Relaxed structures: MgCd2Te3

In MgCd2Te3, one Te atom in 18 (site 5 of 6) was replaced by P or Sb. All runs used one cell of 36 atoms, in which the atoms and the lattice relaxed.

MgCd2Te3 (P3m1), relaxed in B3LYP:
{"group": "P3m1", "cell": {"a": 4.686, "c": 22.915}, "sites": [["Cd", "1a", 0, 0, 0.0005], ["Cd", "1a", 0, 0, 0.5001], ["Cd", "1b", "1/3", "2/3", 0.3314], ["Cd", "1c", "2/3", "1/3", 0.6692], ["Mg", "1b", "1/3", "2/3", 0.8336], ["Mg", "1c", "2/3", "1/3", 0.1647], ["Te", "1a", 0, 0, 0.1265], ["Te", "1a", 0, 0, 0.6261], ["Te", "1b", "1/3", "2/3", 0.4573], ["Te", "1b", "1/3", "2/3", 0.957], ["Te", "1c", "2/3", "1/3", 0.2882], ["Te", "1c", "2/3", "1/3", 0.7954]]}

P substituting for Te (site 5 of 6) in MgCd2Te3 (P3m1), 1 in 18, relaxed in r2SCAN:
{"group": "P31m", "cell": {"a": 7.952, "c": 22.425}, "sites": [["Cd", "1a", 0, 0, 0.6865], ["Cd", "2b", "1/3", "2/3", 0.6712], ["Cd", "3c", 0, 0.3336, 0.3327], ["Cd", "3c", 0, 0.6676, 0.9969], ["Cd", "3c", 0, 0.6684, 0.5034], ["Mg", "1a", 0, 0, 0.1633], ["Mg", "2b", "1/3", "2/3", 0.1633], ["Mg", "3c", 0, 0.3038, 0.8264], ["P", "1a", 0, 0, 0.7975], ["Te", "1a", 0, 0, 0.2889], ["Te", "2b", "1/3", "2/3", 0.2887], ["Te", "2b", "1/3", "2/3", 0.7964], ["Te", "3c", 0, 0.3333, 0.9536], ["Te", "3c", 0, 0.3346, 0.4589], ["Te", "3c", 0, 0.6665, 0.1242], ["Te", "3c", 0, 0.6736, 0.6288]]}

P substituting for Te (site 5 of 6) in MgCd2Te3 (P3m1), 1 in 18, relaxed in PBEsol:
{"group": "P31m", "cell": {"a": 7.89, "c": 22.189}, "sites": [["Cd", "1a", 0, 0, 0.6853], ["Cd", "2b", "1/3", "2/3", 0.671], ["Cd", "3c", 0, 0.3336, 0.3332], ["Cd", "3c", 0, 0.6679, 0.9965], ["Cd", "3c", 0, 0.6682, 0.5035], ["Mg", "1a", 0, 0, 0.1636], ["Mg", "2b", "1/3", "2/3", 0.1635], ["Mg", "3c", 0, 0.304, 0.8257], ["P", "1a", 0, 0, 0.7966], ["Te", "1a", 0, 0, 0.2899], ["Te", "2b", "1/3", "2/3", 0.2897], ["Te", "2b", "1/3", "2/3", 0.7963], ["Te", "3c", 0, 0.3337, 0.9536], ["Te", "3c", 0, 0.3345, 0.4595], ["Te", "3c", 0, 0.6666, 0.1237], ["Te", "3c", 0, 0.6734, 0.629]]}

P substituting for Te (site 5 of 6) in MgCd2Te3 (P3m1), 1 in 18, relaxed in HSE06:
{"group": "P31m", "cell": {"a": 7.945, "c": 22.503}, "sites": [["Cd", "1a", 0, 0, 0.6861], ["Cd", "2b", "1/3", "2/3", 0.6716], ["Cd", "3c", 0, 0.3335, 0.3325], ["Cd", "3c", 0, 0.6675, 0.9976], ["Cd", "3c", 0, 0.6683, 0.5032], ["Mg", "1a", 0, 0, 0.1637], ["Mg", "2b", "1/3", "2/3", 0.1637], ["Mg", "3c", 0, 0.3033, 0.8269], ["P", "1a", 0, 0, 0.7967], ["Te", "1a", 0, 0, 0.2886], ["Te", "2b", "1/3", "2/3", 0.2885], ["Te", "2b", "1/3", "2/3", 0.7962], ["Te", "3c", 0, 0.3333, 0.9536], ["Te", "3c", 0, 0.3345, 0.4585], ["Te", "3c", 0, 0.6665, 0.1244], ["Te", "3c", 0, 0.6731, 0.6283]]}

Sb substituting for Te (site 5 of 6) in MgCd2Te3 (P3m1), 1 in 18, spin-polarized, relaxed in r2SCAN:
{"group": "P31m", "cell": {"a": 8.006, "c": 22.548}, "sites": [["Cd", "1a", 0, 0, 0.6743], ["Cd", "2b", "1/3", "2/3", 0.6681], ["Cd", "3c", 0, 0.3336, 0.3319], ["Cd", "3c", 0, 0.667, 0.5004], ["Cd", "3c", 0, 0.6682, 0], ["Mg", "1a", 0, 0, 0.1648], ["Mg", "2b", "1/3", "2/3", 0.1645], ["Mg", "3c", 0, 0.333, 0.832], ["Sb", "1a", 0, 0, 0.7972], ["Te", "1a", 0, 0, 0.2893], ["Te", "2b", "1/3", "2/3", 0.289], ["Te", "2b", "1/3", "2/3", 0.7936], ["Te", "3c", 0, 0.3334, 0.4576], ["Te", "3c", 0, 0.3346, 0.9573], ["Te", "3c", 0, 0.6669, 0.1263], ["Te", "3c", 0, 0.6687, 0.6257]]}

Sb substituting for Te (site 5 of 6) in MgCd2Te3 (P3m1), 1 in 18, spin-polarized, relaxed in PBEsol:
{"group": "P31m", "cell": {"a": 7.936, "c": 22.358}, "sites": [["Cd", "1a", 0, 0, 0.674], ["Cd", "2b", "1/3", "2/3", 0.6671], ["Cd", "3c", 0, 0.3336, 0.3324], ["Cd", "3c", 0, 0.6667, 0.5002], ["Cd", "3c", 0, 0.6683, 0], ["Mg", "1a", 0, 0, 0.1653], ["Mg", "2b", "1/3", "2/3", 0.1649], ["Mg", "3c", 0, 0.3327, 0.8321], ["Sb", "1a", 0, 0, 0.7961], ["Te", "1a", 0, 0, 0.2903], ["Te", "2b", "1/3", "2/3", 0.29], ["Te", "2b", "1/3", "2/3", 0.7925], ["Te", "3c", 0, 0.3332, 0.4578], ["Te", "3c", 0, 0.3349, 0.958], ["Te", "3c", 0, 0.667, 0.1261], ["Te", "3c", 0, 0.6691, 0.6252]]}
